Relaxed structures: La3YO6

The amount of N in La3YO6 was varied, by putting it in place of one O atom (site 5 of 6) in cells of 20 and 10 atoms. In each cell the atoms and the lattice relaxed.

N substituting for O (site 5 of 6) in La3YO6 (Cm), 8.33% N, spin-polarized, relaxed in PBEsol (VASP):
20
Lattice="6.7842 -1.9486 0.0573 3.6147 1.9295 5.8623 -3.1632 -3.8936 5.8188" pbc="T T T"
La 4.477 -1.938 1.294
O 5.193 -3.89 2.994
O 2.836 -1.966 3.032
O 0.829 -0.005 2.972
O 5.109 -0.017 2.987
Y 2.772 -3.915 4.137
Y 2.805 0.013 4.053
La 5.888 -1.98 4.653
O 1.276 -3.927 5.737
O 1.381 0.013 5.732
O 3.653 -5.711 5.816
O 3.656 -2.079 5.871
O -0.717 -1.938 5.906
N 5.953 -0.014 6.037
La 1.322 -1.962 7.03
La 4.369 -3.899 7.54
La 4.349 -0.035 7.587
O 6.474 -3.894 8.828
O 4.43 -1.969 8.855
La 2.689 -1.943 10.46

N substituting for O (site 5 of 6) in La3YO6 (Cm), 8.33% N, spin-polarized, relaxed in PBE (SIESTA):
20
Lattice="6.9205 -1.9738 0.0885 3.71 1.9433 5.9676 -3.1999 -3.9409 5.9009" pbc="T T T"
La 4.566 -1.967 1.333
O -1.588 -1.965 2.952
O 0.866 -0.002 3.032
O 5.24 -0.017 3.035
O 2.917 -1.99 3.115
Y 2.859 0.019 4.133
Y 2.83 -3.966 4.213
La 6.022 -2.015 4.747
O 1.326 -3.983 5.827
O 1.412 0.004 5.816
O 3.749 -5.812 5.939
O 3.755 -2.093 6.022
O -0.718 -1.969 5.994
N 6.12 -0.018 6.145
La 1.364 -1.991 7.136
La 4.488 -3.95 7.684
La 4.474 -0.045 7.735
O 6.645 -3.946 9.001
O 4.57 -2.001 9.027
La 2.78 -1.978 10.628

N substituting for O (site 5 of 6) in La3YO6 (Cm), 16.7% N, spin-polarized, relaxed in PBEsol (VASP):
10
Lattice="0 3.8802 0 -3.2045 0 5.8188 6.819 -1.9401 0.0292" pbc="T T T"
N 2.43 1.94 0.112
La 4.491 1.94 1.248
La 0.71 1.94 1.683
O 0.808 0 2.976
O 5.122 0 2.958
O 2.827 1.94 2.967
Y 2.791 0 4.064
La -0.905 0 4.606
O 1.35 0 5.729
O -3.154 0 5.806

N substituting for O (site 5 of 6) in La3YO6 (Cm), 16.7% N, spin-polarized, relaxed in PBE (SIESTA):
10
Lattice="0 3.915 0 -3.2501 0 5.9253 6.9518 -1.9575 0.0494" pbc="T T T"
O -0.009 0 0.029
N 2.416 1.957 0.114
La 4.577 1.957 1.275
La 0.754 1.957 1.735
O 5.368 0 2.934
O 0.872 0 3.063
O 2.963 1.957 3.089
Y 2.817 0 4.203
La -0.936 0 4.655
O 1.311 0 5.813
